Relaxed structures: Fe6PtAu

A uniaxial stress strained Fe6PtAu along [110]. Positive strain is tensile. The atoms and the rest of the lattice relaxed, so that the only stress is the imposed one.

Fe6PtAu (P4/mmm), -0.75% uniaxial strain along [110], spin-polarized, relaxed in PBEsol:
{"group": "Cmmm", "cell": {"a": 5.19, "b": 5.223, "c": 7.424}, "sites": [["Au", "2c", 0, 0.5, 0.5], ["Fe", "2a", 0, 0, 0], ["Fe", "2d", 0, 0, 0.5], ["Fe", "8m", 0.25, 0.25, 0.2467], ["Pt", "2b", 0, 0.5, 0]]}

Fe6PtAu (P4/mmm), +0.75% uniaxial strain along [110], spin-polarized, relaxed in PBEsol:
{"group": "Cmmm", "cell": {"a": 5.236, "b": 5.269, "c": 7.329}, "sites": [["Au", "2c", 0, 0.5, 0.5], ["Fe", "2a", 0, 0, 0], ["Fe", "2d", 0, 0, 0.5], ["Fe", "8m", 0.25, 0.25, 0.2464], ["Pt", "2b", 0, 0.5, 0]]}

Fe6PtAu (P4/mmm), +1.5% uniaxial strain along [110], spin-polarized, relaxed in PBEsol:
{"group": "Cmmm", "cell": {"a": 5.243, "b": 5.308, "c": 7.28}, "sites": [["Au", "2c", 0, 0.5, 0.5], ["Fe", "2a", 0, 0, 0], ["Fe", "2d", 0, 0, 0.5], ["Fe", "8m", 0.25, 0.25, 0.2462], ["Pt", "2b", 0, 0.5, 0]]}

Fe6PtAu (P4/mmm), +1.5% uniaxial strain along [110], other dimensions held, spin-polarized, relaxed in PBEsol:
{"group": "Cmmm", "cell": {"a": 5.229, "b": 5.308, "c": 7.377}, "sites": [["Au", "2c", 0, 0.5, 0.5], ["Fe", "2a", 0, 0, 0], ["Fe", "2d", 0, 0, 0.5], ["Fe", "8m", 0.25, 0.25, 0.2463], ["Pt", "2b", 0, 0.5, 0]]}
